Relaxed structures: SiO2

In SiO2 at 4 GPa, every Si atom was replaced by Ge or Sn. Each began in the structure of SiO2, and the atoms and the lattice relaxed at 4 GPa within its symmetry.

SiO2 (P6222), at 4 GPa, relaxed in PBE (VASP):
{"group": "P6_222", "cell": {"a": 5.05, "c": 5.553}, "sites": [["O", "6j", 0.2058, 0.4116, 0.5], ["Si", "3c", 0, 0.5, "2/3"]]}

SiO2 (P6222), at 4 GPa, relaxed in MS2 (VASP):
{"group": "P6_222", "cell": {"a": 5.008, "c": 5.511}, "sites": [["O", "6j", 0.2061, 0.4123, 0.5], ["Si", "3c", 0, 0.5, "2/3"]]}

GeO2 (P6222), at 4 GPa, relaxed in r2SCAN (VASP):
{"group": "P6_222", "cell": {"a": 5.271, "c": 5.901}, "sites": [["Ge", "3c", 0, 0.5, "2/3"], ["O", "6j", 0.1949, 0.3897, 0.5]]}

GeO2 (P6222), at 4 GPa, relaxed in PBE (VASP):
{"group": "P6_222", "cell": {"a": 5.309, "c": 5.936}, "sites": [["Ge", "3c", 0, 0.5, "2/3"], ["O", "6j", 0.1926, 0.3852, 0.5]]}

GeO2 (P6222), at 4 GPa, relaxed in MS2 (VASP):
{"group": "P6_222", "cell": {"a": 5.294, "c": 5.988}, "sites": [["Ge", "3c", 0, 0.5, "2/3"], ["O", "6j", 0.1901, 0.3802, 0.5]]}

SnO2 (P6222), at 4 GPa, relaxed in r2SCAN (VASP) (doubtful):
{"group": "P6_222", "cell": {"a": 5.654, "c": 6.824}, "sites": [["O", "6j", 0.1876, 0.3751, 0.5], ["Sn", "3c", 0, 0.5, "2/3"]]}

SnO2 (P6222), at 4 GPa, relaxed in PBE (VASP):
{"group": "P6_222", "cell": {"a": 5.652, "c": 6.895}, "sites": [["O", "6j", 0.183, 0.3659, 0.5], ["Sn", "3c", 0, 0.5, "2/3"]]}

SnO2 (P6222), at 4 GPa, relaxed in MS2 (VASP):
{"group": "P6_222", "cell": {"a": 5.638, "c": 6.806}, "sites": [["O", "6j", 0.1864, 0.3728, 0.5], ["Sn", "3c", 0, 0.5, "2/3"]]}
